Relaxed structures: MoPt

A uniaxial stress strained MoPt along [100]. Positive strain is tensile. The atoms and the rest of the lattice relaxed, so that the only stress is the imposed one.

MoPt (Pmma), relaxed in MS0 (VASP):
{"group": "Pmma", "cell": {"a": 4.446, "b": 2.708, "c": 4.921}, "sites": [["Mo", "2e", 0.25, 0, 0.8371], ["Pt", "2f", 0.25, 0.5, 0.3382]]}

MoPt (Pmma), -1% uniaxial strain along [100], relaxed in r2SCAN (our DFT code):
{"group": "Pmma", "cell": {"a": 4.431, "b": 2.734, "c": 4.97}, "sites": [["Mo", "2e", 0.25, 0, 0.8383], ["Pt", "2f", 0.25, 0.5, 0.3366]]}

MoPt (Pmma), -1% uniaxial strain along [100], relaxed in PBEsol (our DFT code):
{"group": "Pmma", "cell": {"a": 4.409, "b": 2.724, "c": 4.929}, "sites": [["Mo", "2e", 0.25, 0, 0.8369], ["Pt", "2f", 0.25, 0.5, 0.3357]]}

MoPt (Pmma), -1% uniaxial strain along [100], relaxed in MS0 (VASP):
{"group": "Pmma", "cell": {"a": 4.402, "b": 2.712, "c": 4.936}, "sites": [["Mo", "2e", 0.25, 0, 0.8374], ["Pt", "2f", 0.25, 0.5, 0.3379]]}

MoPt (Pmma), -1% uniaxial strain along [100], relaxed in HSE06 (our DFT code):
{"group": "Pmma", "cell": {"a": 4.399, "b": 2.717, "c": 4.96}, "sites": [["Mo", "2e", 0.25, 0, 0.8391], ["Pt", "2f", 0.25, 0.5, 0.3376]]}

MoPt (Pmma), -0.5% uniaxial strain along [100], relaxed in r2SCAN (our DFT code):
{"group": "Pmma", "cell": {"a": 4.453, "b": 2.731, "c": 4.962}, "sites": [["Mo", "2e", 0.25, 0, 0.8381], ["Pt", "2f", 0.25, 0.5, 0.3368]]}

MoPt (Pmma), -0.5% uniaxial strain along [100], relaxed in PBEsol (our DFT code):
{"group": "Pmma", "cell": {"a": 4.432, "b": 2.721, "c": 4.922}, "sites": [["Mo", "2e", 0.25, 0, 0.8367], ["Pt", "2f", 0.25, 0.5, 0.3358]]}

MoPt (Pmma), -0.5% uniaxial strain along [100], relaxed in MS0 (VASP):
{"group": "Pmma", "cell": {"a": 4.424, "b": 2.71, "c": 4.929}, "sites": [["Mo", "2e", 0.25, 0, 0.8372], ["Pt", "2f", 0.25, 0.5, 0.3381]]}

MoPt (Pmma), -0.5% uniaxial strain along [100], relaxed in HSE06 (our DFT code):
{"group": "Pmma", "cell": {"a": 4.422, "b": 2.714, "c": 4.952}, "sites": [["Mo", "2e", 0.25, 0, 0.839], ["Pt", "2f", 0.25, 0.5, 0.3378]]}

MoPt (Pmma), +0.5% uniaxial strain along [100], relaxed in r2SCAN (our DFT code):
{"group": "Pmma", "cell": {"a": 4.498, "b": 2.726, "c": 4.947}, "sites": [["Mo", "2e", 0.25, 0, 0.8378], ["Pt", "2f", 0.25, 0.5, 0.3371]]}

MoPt (Pmma), +0.5% uniaxial strain along [100], relaxed in PBEsol (our DFT code):
{"group": "Pmma", "cell": {"a": 4.476, "b": 2.716, "c": 4.908}, "sites": [["Mo", "2e", 0.25, 0, 0.8363], ["Pt", "2f", 0.25, 0.5, 0.3361]]}

MoPt (Pmma), +0.5% uniaxial strain along [100], relaxed in MS0 (VASP):
{"group": "Pmma", "cell": {"a": 4.468, "b": 2.706, "c": 4.914}, "sites": [["Mo", "2e", 0.25, 0, 0.837], ["Pt", "2f", 0.25, 0.5, 0.3383]]}

MoPt (Pmma), +0.5% uniaxial strain along [100], relaxed in HSE06 (our DFT code):
{"group": "Pmma", "cell": {"a": 4.466, "b": 2.71, "c": 4.937}, "sites": [["Mo", "2e", 0.25, 0, 0.8387], ["Pt", "2f", 0.25, 0.5, 0.3383]]}

MoPt (Pmma), +1% uniaxial strain along [100], relaxed in r2SCAN (our DFT code):
{"group": "Pmma", "cell": {"a": 4.52, "b": 2.724, "c": 4.94}, "sites": [["Mo", "2e", 0.25, 0, 0.8377], ["Pt", "2f", 0.25, 0.5, 0.3373]]}

MoPt (Pmma), +1% uniaxial strain along [100], relaxed in PBEsol (our DFT code):
{"group": "Pmma", "cell": {"a": 4.499, "b": 2.713, "c": 4.901}, "sites": [["Mo", "2e", 0.25, 0, 0.8361], ["Pt", "2f", 0.25, 0.5, 0.3362]]}

MoPt (Pmma), +1% uniaxial strain along [100], relaxed in MS0 (VASP):
{"group": "Pmma", "cell": {"a": 4.49, "b": 2.704, "c": 4.907}, "sites": [["Mo", "2e", 0.25, 0, 0.8369], ["Pt", "2f", 0.25, 0.5, 0.3384]]}

MoPt (Pmma), +1% uniaxial strain along [100], relaxed in HSE06 (our DFT code):
{"group": "Pmma", "cell": {"a": 4.488, "b": 2.708, "c": 4.929}, "sites": [["Mo", "2e", 0.25, 0, 0.8385], ["Pt", "2f", 0.25, 0.5, 0.3385]]}

MoPt (Pmma), +1% uniaxial strain along [100], other dimensions held, relaxed in r2SCAN (our DFT code):
{"group": "Pmma", "cell": {"a": 4.52, "b": 2.729, "c": 4.954}, "sites": [["Mo", "2e", 0.25, 0, 0.8378], ["Pt", "2f", 0.25, 0.5, 0.3372]]}

MoPt (Pmma), +1% uniaxial strain along [100], other dimensions held, relaxed in PBEsol (our DFT code):
{"group": "Pmma", "cell": {"a": 4.499, "b": 2.718, "c": 4.915}, "sites": [["Mo", "2e", 0.25, 0, 0.8362], ["Pt", "2f", 0.25, 0.5, 0.3361]]}

MoPt (Pmma), +1% uniaxial strain along [100], other dimensions held, relaxed in MS0 (VASP):
{"group": "Pmma", "cell": {"a": 4.49, "b": 2.708, "c": 4.921}, "sites": [["Mo", "2e", 0.25, 0, 0.837], ["Pt", "2f", 0.25, 0.5, 0.3384]]}

MoPt (Pmma), +1% uniaxial strain along [100], other dimensions held, relaxed in HSE06 (our DFT code):
{"group": "Pmma", "cell": {"a": 4.488, "b": 2.712, "c": 4.944}, "sites": [["Mo", "2e", 0.25, 0, 0.8386], ["Pt", "2f", 0.25, 0.5, 0.3384]]}
